Monoclinic Fe2SbAsS2 from first principles

The starting structure is that of FeAsS (P2_1/c), with half of the As replaced by Sb in one ordered arrangement.

Method
Structure relaxed by PBE in the program GPAW. Relaxed separately: the machine-learned potential MACE-MPA-0.

Computing times, on virtual CPUs of a shared server
Method | k-points | One run
PBE (GPAW) | 4×4×4 | 1.7 min on 4 CPUs
MACE-MPA-0 | n/a | under 1 s on 1 CPU
One run is the wall time to compute the 12-atom cell from scratch, at fixed geometry with those k-points, plus any analysis of its bands, orbitals and charges, which differs between methods.

The properties listed below are for a state with no moment on Fe. The formation energy's elemental references include the S8 molecule. In PBE, the conduction edge lies off the points of symmetry and was only roughly located, which at times puts the electron mass 10% or more off.

Properties
Property | PBE | MACE-MPA-0
Band gap (eV) | 0.63 | n/a
Formation energy (eV/atom) | −0.386 | −0.379
Volume per atom (Å³) | 15.70 | 15.48
Bulk modulus (GPa) | n/a | 129
Harmonic-mean electron mass (m_e) | 0.984 | n/a
Shear modulus (GPa) | n/a | 89
Debye temperature from elasticity (K) | n/a | 484
Highest TO phonon at Γ (cm⁻¹) | n/a | 408

In PBE the gap is indirect; the valence edge is mainly Fe d; the conduction edge is mainly Fe d.

Stability
At 0 K, PBE in the program VASP finds no imaginary vibration at the zone centre.

Structure
The crystal is monoclinic, Pc (No. 7), with a = 5.913 Å, b = 5.816 Å, c = 5.916 Å, β = 112.2°. Its sites are S 2a (0.854, 0.110, 0.173), 2a (0.148, 0.620, 0.325); Fe 2a (0.205, 0.255, 0.201), 2a (0.795, 0.230, 0.802); As 2a (0.353, 0.116, 0.629); Sb 2a (0.646, 0.382, 0.370).